Computed properties of Sn2Ge2C3 (R3m)

This crystal was modelled from Sn2Ge2Si3 (R3m; itself made from Ge by substitution) by replacing Si by C.

Structure relaxed by r2SCAN in the program VASP. Relaxed separately: PBEsol (VASP) and the machine-learned potential PET-OMAD-S.

Computing times, on virtual CPUs of a shared Intel Xeon server
Method | k-points | One run
r2SCAN (VASP) | 10×10×10 | 5.4 min on 16 CPUs
PBEsol (VASP) | 10×10×10 | 2.9 min on 12 CPUs
PET-OMAD-S | n/a | under 1 s on 1 CPU
One run is the wall time to compute the 14-atom cell from scratch, at fixed geometry with those k-points, plus any analysis of its bands, orbitals and charges, which differs between methods.

An atom moved by 1.8 Å as the cell relaxed, so its bonds may not be those that it was built with. The cell's proportions changed by 40% as it relaxed. A machine-learned potential finds that this structure, once disturbed, distorts and gains at least 161 meV per atom. The formation energy's elemental references include diamond-cubic C. The density of states is a broadened average over interpolated bands, and can be 20% or more from the value at the Fermi level itself.

data_Sn2Ge2C3
_symmetry_space_group_name_H-M 'R3m'
_symmetry_Int_Tables_number 160
_cell_length_a 3.21
_cell_length_b 3.21
_cell_length_c 78.144
_cell_angle_alpha 90
_cell_angle_beta 90
_cell_angle_gamma 120
loop_
_atom_site_label
_atom_site_fract_x
_atom_site_fract_y
_atom_site_fract_z
C1 0 0 0.0254
C2 0 0 0.8836
C3 0 0 0.1212
C4 0 0 0.4475
C5 0 0 0.4281
C6 0 0 0.0442
Ge1 0 0 0.3099
Ge2 0 0 0.8592
Ge3 0 0 0.7525
Ge4 0 0 0.721
Sn1 0 0 0.3444
Sn2 0 0 0.6005
Sn3 0 0 0.5629
Sn4 0 0 0.1498

Property | r2SCAN | PBEsol | PET-OMAD-S
Formation energy (eV/atom) | 0.849 | 0.798 | 0.791
Volume per atom (Å³) | 16.61 | 15.98 | 15.92
Density of states within 0.4 eV of E_F (states/eV per atom) | 0.22 | 0.24 | n/a

It has no band gap in r2SCAN, and the states at the Fermi level are mainly Sn p, C p and Ge p.

At 0 K, PET-OMAD-S finds it unstable, with imaginary vibration in a supercell of 56 atoms (down to 230i cm⁻¹). In r2SCAN it is unstable against its elements.